Relaxed structures: BaSrF4

Films of BaSrF4 with (11-20) faces were cut to different thicknesses. Each has the bulk's composition, and bare surfaces. Indices refer to the conventional cell of the ordered crystal (R-3m). On the cubic axes of the simpler crystal in which Sr and Ba aren't told apart, (11-20) is of the type {110}. The in-plane lattice was held at the bulk's, and all atoms relaxed.

The (11-20) surface of BaSrF4 (R-3m), 6.5 Å film, relaxed in PBE (GPAW):
18
Lattice="7.4261 0.0011 0 -2.4875 7.0148 0 0 0 17.3032" pbc="T T F"
F 6.022 0.866 6.495
Ba -1.244 3.507 6.533
F -1.083 6.15 6.495
F 3.713 2.51 6.629
F 1.226 4.506 6.629
Sr 3.713 0.001 6.72
Ba 0 0 8.652
F 2.526 0.889 8.652
F 0.033 2.675 8.652
Sr 2.469 3.508 8.652
F 4.906 4.341 8.652
F 2.413 6.127 8.652
Sr 3.713 0.001 10.583
F 3.713 2.51 10.675
F 1.226 4.506 10.675
F 6.022 0.866 10.808
Ba -1.244 3.507 10.771
F -1.083 6.15 10.808
